Al3InSb2Bi2 (Fmm2)

This crystal was built from In2SbBi (P4mm; itself made from InBi by substitution) by replacing 75% of the In by Al in an ordered pattern.

Method
Structure relaxed by PBE+D3(BJ) in the program GPAW.

Computing times, on virtual CPUs of a shared server
Method | k-points | One run
PBE+D3(BJ) (GPAW) | 8×8×8 | 3.4 min on 6 CPUs
One run is the wall time to compute the 8-atom cell from scratch, at fixed geometry with those k-points, plus any analysis of its bands, orbitals and charges, which differs between methods.

The cell's proportions changed by 26% as it relaxed. The density of states is a broadened average over interpolated bands, and can be 20% or more from the value at the Fermi level itself.

Structure
The crystal is orthorhombic (Fmm2). Its primitive cell in fractional coordinates:
a, b, c = 7.027, 7.022, 7.022 Å; α, β, γ = 78.17°, 52.98°, 52.98°
Al 0.5 0.7528 0.7528
Al 0.5 0.2528 0.2528
Al 0 0.2547 0.7547
In 0 0.7493 0.2493
Sb 0.4742 0.1788 0.6788
Sb 0.5258 0.6531 0.1531
Bi 0 0.3138 0.3446
Bi 0 0.8446 0.8138

Properties
Property | PBE+D3(BJ)
Formation energy (eV/atom) | 0.088
Volume per atom (Å³) | 26.76
Density of states within 0.4 eV of E_F (states/eV per atom) | 0.24

It has no band gap in PBE+D3(BJ). Local-orbital optB88-vdW in the program SIESTA disagrees on the volume per atom, giving 29.66 Å³.

Stability
In PBE+D3(BJ) it is unstable against its elements.